Relaxed structures: TiVS4

Sheets with different numbers of (100) layers were taken from layered TiVS4, stacked as in the bulk. Indices refer to the conventional cell of the ordered crystal (P2/m). On the hexagonal axes of the simpler crystal in which Ti and V aren't told apart, (100) is of the type {0001}. Each sheet stands free in vacuum, and its atoms and in-plane lattice relaxed.

A sheet of TiVS4 (P2/m), 1 layer, spin-polarized, relaxed in PBE+D3(BJ) (VASP):
6
Lattice="3.2471 0 0 0 5.6282 0 0 0 15.929" pbc="T T F"
S 0 1.847 6.492
S 1.624 4.726 6.512
V 0 0 7.964
Ti 1.624 2.814 7.964
S 1.624 0.902 9.417
S 0 3.781 9.437

A sheet of TiVS4 (P2/m), 2 layers, spin-polarized, relaxed in PBE+D3(BJ) (VASP):
12
Lattice="3.2418 0 0 0 5.6216 0 0 0 21.4876" pbc="T T F"
S 0 1.843 6.473
S 1.621 4.725 6.493
Ti 1.621 2.813 7.945
V 0 5.619 7.961
S 1.621 0.906 9.396
S 0 3.779 9.413
S 0 1.845 12.075
S 1.621 4.719 12.092
V 0 0.006 13.527
Ti 1.621 2.811 13.542
S 1.621 0.899 14.994
S 0 3.781 15.015
